Crystal record: Mg3La3CoPd2 (P-62m)

Mg3La3CoPd2 was built from Mg3La3IrPd2 (P-62m) by replacing Ir by Co.

Method
Structure relaxed by r2SCAN in our DFT code. Also run on that structure: the hybrid HSE06 (our DFT code). Relaxed separately: PBEsol (our DFT code) and the machine-learned potential PET-OMat-S.

Computing times, on virtual CPUs of a shared AMD EPYC server
Method | k-points | One run
r2SCAN (our DFT code) | 5×5×8 | 2 min on 1 CPU
r2SCAN (VASP) | 5×5×8 | not given
PBEsol (our DFT code) | 5×5×8 | 45 s on 1 CPU
r2SCAN+rVV10 (our DFT code) | 5×5×8 | 66 s on 1 CPU
HSE06 (our DFT code) | 5×5×8 | 3 min on 8 CPUs
PET-OMat-S | n/a | under 1 s on 1 CPU
One run is the wall time to compute the 9-atom cell from scratch, at fixed geometry with those k-points, plus any analysis of its bands, orbitals and charges, which differs between methods.

The properties listed below are for a state with no moment on Co. HSE06 tends to make a metal's bands too wide and its moments too large, so a GGA is often nearer to measurement. The density of states is a broadened average over interpolated bands, and can be 20% or more from the value at the Fermi level itself.

Structure
The crystal is hexagonal (P-62m). Its primitive cell in extended XYZ format, in Å:
9
Lattice="7.6146 0 0 -3.8073 6.5944 0 0 0 4.1846" pbc="T T T"
Mg -0.876 1.517 2.092
Mg 1.752 0 2.092
Mg 2.931 5.077 2.092
Pd 3.807 2.198 2.092
Pd 0 4.396 2.092
La -2.264 3.921 0
La 4.527 0 0
La 1.544 2.674 0
Co 0 0 0

Properties
Property | Method and value
Formation energy (eV/atom) | r2SCAN gives −0.403, PBEsol gives −0.410, PET-OMat-S gives −0.452
Volume per atom (Å³) | r2SCAN gives 23.35, PBEsol gives 22.44, PET-OMat-S gives 23.47
Bulk modulus (GPa) | PET-OMat-S gives 56
Density of states at E_F (states/eV per atom) | r2SCAN gives 0.76, HSE06 gives 0.61, PBEsol gives 0.77

It has no band gap in r2SCAN. It has none in HSE06 either.

Stability
At 0 K, PET-OMat-S finds no imaginary vibration in a supercell of 18 atoms.